Relaxed structures: AgInCuSn

A uniaxial stress strained AgInCuSn along [001]. Positive strain is tensile. Indices refer to the conventional cell of the ordered crystal (Pm). The atoms and the rest of the lattice relaxed, so that the only stress is the imposed one.

AgInCuSn (Pm), unstable to distortion according to a learned potential, relaxed in PBEsol (VASP):
{"group": "Pm", "cell": {"a": 5.484, "b": 4.246, "c": 6.716, "beta": 91.41}, "sites": [["Ag", "1b", 0.7386, 0.5, 0.2254], ["Ag", "1b", 0.9228, 0.5, 0.6782], ["Cu", "1a", 0.2251, 0, 0.7418], ["Cu", "1a", 0.6861, 0, 0.5304], ["In", "1a", 0.0872, 0, 0.3222], ["In", "1b", 0.2459, 0.5, 0.0278], ["Sn", "1a", 0.6829, 0, 0.931], ["Sn", "1b", 0.4114, 0.5, 0.5434]]}

AgInCuSn (Pm), -1% uniaxial strain along [001], relaxed in PBEsol (VASP):
{"group": "Pm", "cell": {"a": 5.523, "b": 4.246, "c": 6.648, "beta": 91.34}, "sites": [["Ag", "1b", 0.7405, 0.5, 0.2251], ["Ag", "1b", 0.9227, 0.5, 0.6781], ["Cu", "1a", 0.2261, 0, 0.7422], ["Cu", "1a", 0.6852, 0, 0.5289], ["In", "1a", 0.0864, 0, 0.3226], ["In", "1b", 0.2473, 0.5, 0.0288], ["Sn", "1a", 0.6807, 0, 0.9316], ["Sn", "1b", 0.411, 0.5, 0.5426]]}

AgInCuSn (Pm), -2% uniaxial strain along [001], relaxed in PBEsol (VASP):
{"group": "Pm", "cell": {"a": 5.568, "b": 4.244, "c": 6.581, "beta": 91.33}, "sites": [["Ag", "1b", 0.7418, 0.5, 0.2251], ["Ag", "1b", 0.923, 0.5, 0.678], ["Cu", "1a", 0.2274, 0, 0.7427], ["Cu", "1a", 0.6845, 0, 0.5275], ["In", "1a", 0.0848, 0, 0.3228], ["In", "1b", 0.2488, 0.5, 0.03], ["Sn", "1a", 0.6789, 0, 0.9321], ["Sn", "1b", 0.4107, 0.5, 0.5417]]}

AgInCuSn (Pm), -3% uniaxial strain along [001], relaxed in PBEsol (VASP):
{"group": "Pm", "cell": {"a": 5.615, "b": 4.243, "c": 6.514, "beta": 91.34}, "sites": [["Ag", "1b", 0.743, 0.5, 0.225], ["Ag", "1b", 0.9233, 0.5, 0.6782], ["Cu", "1a", 0.2288, 0, 0.7435], ["Cu", "1a", 0.6836, 0, 0.5259], ["In", "1a", 0.0829, 0, 0.323], ["In", "1b", 0.2503, 0.5, 0.0313], ["Sn", "1a", 0.6779, 0, 0.9325], ["Sn", "1b", 0.4103, 0.5, 0.5406]]}

AgInCuSn (Pm), -3% uniaxial strain along [001], other dimensions held, relaxed in PBEsol (VASP):
{"group": "Pm", "cell": {"a": 5.484, "b": 4.245, "c": 6.514, "beta": 91.37}, "sites": [["Ag", "1b", 0.7442, 0.5, 0.225], ["Ag", "1b", 0.9199, 0.5, 0.6771], ["Cu", "1a", 0.2213, 0, 0.7469], ["Cu", "1a", 0.6822, 0, 0.5223], ["In", "1a", 0.0903, 0, 0.3212], ["In", "1b", 0.2508, 0.5, 0.031], ["Sn", "1a", 0.6821, 0, 0.932], ["Sn", "1b", 0.4093, 0.5, 0.5445]]}
